Relaxed structures: Ti7VSi8

In Ti7VSi8, one Si atom in 16 (next to 4 Si, 7 Ti and 1 V) was replaced by Al, Ge or As. All runs used one cell of 32 atoms, in which the atoms and the lattice relaxed.

Al substituting for Si (next to 4 Si, 7 Ti and 1 V) in Ti7VSi8 (Pmmm), 1 in 16, relaxed in r2SCAN:
32
Lattice="0 0 -8.2385 0.0008 -7.2499 -4.1192 -7.6242 0.0009 -4.1192" pbc="T T T"
V -7.568 -7.214 -14.626
Si -5.722 -7.237 -12.574
Ti -3.804 -5.448 -12.565
Si -5.735 -3.637 -12.572
Ti -7.605 -1.756 -12.566
Ti -3.866 -7.223 -10.507
Si -5.734 -5.464 -10.507
Si -1.889 -5.509 -10.507
Ti -7.568 -3.656 -10.507
Ti -3.784 -3.629 -10.507
Si -5.72 -1.779 -10.507
Si -5.722 -7.237 -8.441
Ti -0.007 -5.495 -8.449
Ti -3.804 -5.448 -8.45
Si -5.735 -3.637 -8.443
Si -1.888 -3.611 -8.376
Ti -7.605 -1.756 -8.448
Ti -3.832 -1.801 -8.441
Si -1.902 -0.012 -8.394
Ti -3.791 -7.239 -6.388
V -0.02 -7.235 -6.388
Si -5.736 -5.467 -6.388
Si -1.886 -5.442 -6.388
Ti -3.865 -3.656 -6.388
Si -5.755 -1.783 -6.388
Al -1.886 -1.784 -6.388
Si -1.888 -3.611 -4.4
Si -1.902 -0.012 -4.381
Ti -0.007 -5.495 -4.327
Ti -3.832 -1.801 -4.334
Ti -0.03 -3.637 -2.269
Si -1.886 -1.773 -2.269

Al substituting for Si (next to 4 Si, 7 Ti and 1 V) in Ti7VSi8 (Pmmm), 1 in 16, relaxed in PBEsol:
32
Lattice="0 0 -8.2052 0.0006 -7.1888 -4.1026 -7.5909 0.0006 -4.1026" pbc="T T T"
V -7.538 -7.148 -14.567
Si -5.699 -7.177 -12.521
Ti -3.789 -5.402 -12.514
Si -5.709 -3.606 -12.519
Ti -7.573 -1.746 -12.514
Ti -3.845 -7.159 -10.465
Si -1.88 -5.451 -10.465
Si -5.71 -5.418 -10.465
Ti -7.54 -3.629 -10.465
Ti -3.771 -3.598 -10.465
Si -5.7 -1.767 -10.465
Si -5.699 -7.177 -8.409
Ti -3.789 -5.402 -8.416
Ti -0.006 -5.444 -8.414
Si -5.709 -3.606 -8.41
Si -1.881 -3.582 -8.36
Ti -3.815 -1.787 -8.406
Ti -7.573 -1.746 -8.415
Si -1.892 -0.01 -8.373
Ti -3.779 -7.181 -6.362
V -0.018 -7.176 -6.362
Si -5.71 -5.419 -6.362
Si -1.879 -5.403 -6.362
Ti -3.844 -3.628 -6.362
Si -5.727 -1.768 -6.362
Al -1.878 -1.769 -6.362
Si -1.881 -3.582 -4.364
Si -1.892 -0.01 -4.351
Ti -0.006 -5.444 -4.31
Ti -3.815 -1.787 -4.318
Ti -0.025 -3.605 -2.26
Si -1.878 -1.762 -2.26

Al substituting for Si (next to 4 Si, 7 Ti and 1 V) in Ti7VSi8 (Pmmm), 1 in 16, relaxed in r2SCAN+SOC:
32
Lattice="0 0 -8.2363 0.0008 -7.2503 -4.1182 -7.6245 0.0009 -4.1182" pbc="T T T"
V -7.569 -7.214 -14.623
Si -5.722 -7.238 -12.57
Ti -3.804 -5.448 -12.561
Si -5.735 -3.637 -12.568
Ti -7.606 -1.756 -12.563
Ti -3.866 -7.223 -10.504
Si -5.734 -5.465 -10.504
Si -1.889 -5.509 -10.504
Ti -7.568 -3.656 -10.504
Ti -3.784 -3.63 -10.504
Si -5.72 -1.778 -10.504
Si -5.722 -7.238 -8.439
Ti -0.007 -5.495 -8.446
Ti -3.804 -5.448 -8.447
Si -5.735 -3.637 -8.44
Si -1.888 -3.611 -8.374
Ti -7.606 -1.756 -8.446
Ti -3.832 -1.801 -8.439
Si -1.902 -0.012 -8.392
Ti -3.791 -7.239 -6.386
V -0.02 -7.236 -6.386
Si -5.736 -5.467 -6.386
Si -1.886 -5.443 -6.386
Ti -3.864 -3.657 -6.386
Si -5.755 -1.783 -6.386
Al -1.887 -1.784 -6.386
Si -1.888 -3.611 -4.398
Si -1.902 -0.012 -4.38
Ti -0.007 -5.495 -4.326
Ti -3.832 -1.801 -4.333
Ti -0.03 -3.637 -2.268
Si -1.886 -1.773 -2.268

Ge substituting for Si (next to 4 Si, 7 Ti and 1 V) in Ti7VSi8 (Pmmm), 1 in 16, relaxed in r2SCAN:
32
Lattice="0 0 -8.3957 -0.0008 -7.1804 -4.1979 -7.5787 -0.0008 -4.1979" pbc="T T T"
V -7.559 -7.146 -14.906
Si -1.893 -7.167 -12.888
Ti -7.578 -5.436 -12.807
Ti -3.791 -5.394 -12.806
Si -5.703 -3.59 -12.805
Ti -3.791 -7.158 -10.708
Si -5.709 -5.421 -10.708
Si -1.871 -5.401 -10.708
Ti -3.822 -3.59 -10.708
Si -5.725 -1.769 -10.708
Si -1.877 -3.606 -8.703
Ti -7.578 -5.436 -8.608
Ti -3.791 -5.394 -8.61
Si -5.703 -3.59 -8.611
Ti -3.79 -1.789 -8.619
Ti -0.001 -1.744 -8.617
Si -5.687 -0.001 -8.602
Si -1.893 -7.167 -8.528
Si -5.698 -5.411 -6.51
Si -1.88 -5.436 -6.51
Ti -7.546 -3.585 -6.51
Ti -3.791 -3.608 -6.51
Ti -0.004 -3.613 -6.51
Si -5.684 -1.76 -6.51
Ge -1.874 -1.761 -6.51
V -7.56 -0.009 -6.51
Ti -3.79 -1.789 -4.401
Ti -0.001 -1.744 -4.403
Si -5.687 -0.001 -4.418
Si -1.877 -3.606 -4.317
Si -1.879 -1.77 -2.312
Ti -3.819 -0.007 -2.312

Ge substituting for Si (next to 4 Si, 7 Ti and 1 V) in Ti7VSi8 (Pmmm), 1 in 16, relaxed in PBEsol:
32
Lattice="0 0 -8.3285 -0.0006 -7.1338 -4.1642 -7.5514 -0.0007 -4.1642" pbc="T T T"
V -7.532 -7.102 -14.786
Si -1.884 -7.119 -12.769
Ti -7.549 -5.397 -12.704
Ti -3.779 -5.359 -12.703
Si -5.681 -3.566 -12.703
Ti -3.781 -7.114 -10.622
Si -5.686 -5.383 -10.622
Si -1.866 -5.375 -10.622
Ti -7.549 -3.589 -10.622
Ti -3.798 -3.567 -10.622
Si -5.698 -1.757 -10.622
Si -1.872 -3.584 -8.61
Si -1.884 -7.119 -8.475
Ti -7.549 -5.397 -8.54
Ti -3.779 -5.359 -8.541
Si -5.681 -3.566 -8.541
Ti -3.776 -1.777 -8.548
Ti -0.001 -1.737 -8.546
Si -5.669 -0.002 -8.537
Si -5.678 -5.376 -6.458
Si -1.873 -5.388 -6.458
Ti -7.529 -3.564 -6.458
Ti -3.782 -3.584 -6.458
Si -5.669 -1.752 -6.458
Ge -1.868 -1.753 -6.458
V -7.537 -0.006 -6.458
Ti -3.776 -1.777 -4.368
Ti -0.001 -1.737 -4.369
Si -5.669 -0.002 -4.379
Si -1.872 -3.584 -4.306
Si -1.871 -1.758 -2.293
Ti -3.797 -0.005 -2.293

Ge substituting for Si (next to 4 Si, 7 Ti and 1 V) in Ti7VSi8 (Pmmm), 1 in 16, relaxed in r2SCAN+SOC:
32
Lattice="0 0 -8.3949 -0.0008 -7.181 -4.1974 -7.5779 -0.0008 -4.1974" pbc="T T T"
V -7.558 -7.146 -14.904
Si -1.893 -7.167 -12.887
Ti -7.577 -5.436 -12.806
Ti -3.79 -5.395 -12.805
Si -5.702 -3.591 -12.803
Ti -3.791 -7.158 -10.707
Si -5.708 -5.421 -10.707
Si -1.87 -5.402 -10.707
Ti -3.821 -3.59 -10.707
Si -5.724 -1.769 -10.707
Si -1.877 -3.606 -8.704
Ti -7.577 -5.436 -8.607
Ti -3.79 -5.395 -8.609
Si -5.702 -3.591 -8.61
Ti -3.79 -1.789 -8.618
Ti -0.001 -1.745 -8.616
Si -5.687 -0.001 -8.601
Si -1.893 -7.167 -8.527
Si -5.697 -5.412 -6.509
Si -1.88 -5.437 -6.509
Ti -7.545 -3.585 -6.509
Ti -3.79 -3.609 -6.509
Ti -0.004 -3.613 -6.509
Si -5.683 -1.76 -6.509
Ge -1.874 -1.76 -6.509
V -7.559 -0.009 -6.509
Ti -3.79 -1.789 -4.4
Ti -0.001 -1.745 -4.403
Si -5.687 -0.001 -4.417
Si -1.877 -3.606 -4.315
Si -1.878 -1.771 -2.312
Ti -3.819 -0.008 -2.312

As substituting for Si (next to 4 Si, 7 Ti and 1 V) in Ti7VSi8 (Pmmm), 1 in 16, relaxed in r2SCAN:
32
Lattice="0 0 -8.5872 -0.0021 -7.1604 -4.2936 -7.497 -0.0022 -4.2936" pbc="T T T"
V -7.472 -7.12 -15.245
Si -1.879 -7.147 -13.308
Si -5.626 -7.159 -13.062
Ti -3.738 -5.378 -13.096
Si -5.646 -3.585 -13.09
Ti -3.712 -7.138 -10.952
Si -5.657 -5.413 -10.952
Si -1.837 -5.351 -10.952
Ti -3.831 -3.58 -10.952
Si -5.7 -1.78 -10.952
Si -1.857 -3.598 -9.044
Si -5.626 -7.159 -8.842
Ti -3.738 -5.378 -8.808
Ti -0.013 -5.416 -8.808
Si -5.646 -3.585 -8.814
Ti -3.74 -1.789 -8.832
Ti -0.012 -1.744 -8.826
Si -1.879 -7.147 -8.596
Si -1.87 -5.459 -6.658
Si -5.632 -5.38 -6.658
Ti -7.413 -3.561 -6.658
Ti -3.719 -3.593 -6.658
Ti -0.048 -3.602 -6.658
Si -5.589 -1.751 -6.658
As -1.84 -1.745 -6.658
V -7.448 -0.023 -6.658
Ti -0.013 -5.416 -4.509
Ti -3.74 -1.789 -4.484
Ti -0.012 -1.744 -4.49
Si -1.857 -3.598 -4.273
Si -1.864 -1.772 -2.365
Ti -3.837 -0.021 -2.365

As substituting for Si (next to 4 Si, 7 Ti and 1 V) in Ti7VSi8 (Pmmm), 1 in 16, relaxed in PBEsol:
32
Lattice="0 0 -8.4557 -0.0019 -7.1115 -4.2278 -7.4982 -0.002 -4.2278" pbc="T T T"
V -7.487 -7.083 -15.012
Si -1.875 -7.093 -13.053
Ti -3.748 -5.342 -12.896
Si -5.644 -3.557 -12.892
Ti -3.72 -7.099 -10.784
Si -5.652 -5.373 -10.784
Si -1.844 -5.336 -10.784
Ti -3.809 -3.559 -10.784
Si -5.685 -1.76 -10.784
Si -1.859 -3.579 -8.842
Ti -0.003 -5.375 -8.671
Ti -3.748 -5.342 -8.673
Si -5.644 -3.557 -8.676
Ti -3.744 -1.775 -8.699
Ti -0.008 -1.734 -8.694
Si -5.628 -0.001 -8.652
Si -1.875 -7.093 -8.516
Si -5.636 -5.351 -6.556
Si -1.867 -5.392 -6.556
Ti -3.727 -3.564 -6.556
Ti -0.035 -3.569 -6.556
Ti -7.438 -3.547 -6.556
Si -5.604 -1.743 -6.556
As -1.845 -1.742 -6.556
V -7.465 -0.012 -6.556
Si -5.628 -0.001 -4.461
Ti -0.003 -5.375 -4.441
Ti -3.744 -1.775 -4.414
Ti -0.008 -1.734 -4.418
Si -1.859 -3.579 -4.27
Si -1.863 -1.759 -2.328
Ti -3.808 -0.011 -2.328

As substituting for Si (next to 4 Si, 7 Ti and 1 V) in Ti7VSi8 (Pmmm), 1 in 16, relaxed in r2SCAN+SOC:
32
Lattice="0 0 -8.5851 -0.0021 -7.1607 -4.2925 -7.4967 -0.0022 -4.2925" pbc="T T T"
V -7.469 -7.12 -15.242
Si -1.879 -7.147 -13.306
Si -5.626 -7.159 -13.059
Ti -3.737 -5.378 -13.092
Si -5.646 -3.586 -13.086
Ti -3.713 -7.138 -10.949
Si -5.657 -5.413 -10.949
Si -1.836 -5.353 -10.949
Ti -3.83 -3.581 -10.949
Si -5.7 -1.782 -10.949
Si -1.857 -3.598 -9.043
Si -5.626 -7.159 -8.84
Ti -3.737 -5.378 -8.806
Ti -0.014 -5.416 -8.805
Si -5.646 -3.586 -8.812
Ti -3.74 -1.789 -8.83
Ti -0.013 -1.744 -8.824
Si -1.879 -7.147 -8.593
Si -1.871 -5.459 -6.657
Si -5.631 -5.379 -6.657
Ti -7.412 -3.561 -6.657
Ti -3.719 -3.592 -6.657
Ti -0.049 -3.603 -6.657
Si -5.589 -1.751 -6.657
As -1.839 -1.743 -6.657
V -7.448 -0.023 -6.657
Ti -0.014 -5.416 -4.508
Ti -3.74 -1.789 -4.483
Ti -0.013 -1.744 -4.489
Si -1.857 -3.598 -4.271
Si -1.864 -1.772 -2.364
Ti -3.838 -0.022 -2.364
